Computed properties of InAl3AsBi3 (Cm)

This crystal was built from InAl3AsSb3 (Cm; itself made from AlSb by substitution) by replacing Sb by Bi.

Structure relaxed by r2SCAN in the program VASP. Relaxed separately: PBEsol (VASP) and the machine-learned potential PET-OMat-S.

Computing times, on virtual CPUs of a shared Intel Xeon server
Method | k-points | One run
r2SCAN (VASP) | 7×7×4 | not given
r2SCAN (GPAW) | 7×7×4 | 5.7 min on 8 CPUs
PBEsol (VASP) | 7×7×4 | not given
SCAN (VASP) | 7×7×4 | not given
PET-OMat-S | n/a | under 1 s on 1 CPU
One run is the wall time to compute the 8-atom cell from scratch, at fixed geometry with those k-points, plus any analysis of its bands, orbitals and charges, which differs between methods.

Method | Formation energy (eV/atom) | Volume per atom (Å³) | Bulk modulus (GPa)
r2SCAN | −0.113 | 30.95 | n/a
PBEsol | 0.013 | 30.73 | n/a
PET-OMat-S | −0.001 | 32.21 | 42

It has no band gap in r2SCAN.

At 0 K, PET-OMat-S finds no imaginary vibration in a supercell of 64 atoms.

The crystal is monoclinic, Cm (No. 8), with a = 14.692 Å, b = 4.439 Å, c = 7.710 Å, β = 100.0°. Its sites are Al 2a (0.0154, 0, 0.002), 2a (0.7415, 0, 0.224), 2a (0.2470, 0, 0.774); As 2a (0.1869, 0, 0.063); In 2a (0.4958, 0, 0.502); Bi 2a (0.4377, 0, 0.835), 2a (0.9300, 0, 0.286), 2a (0.6957, 0, 0.565).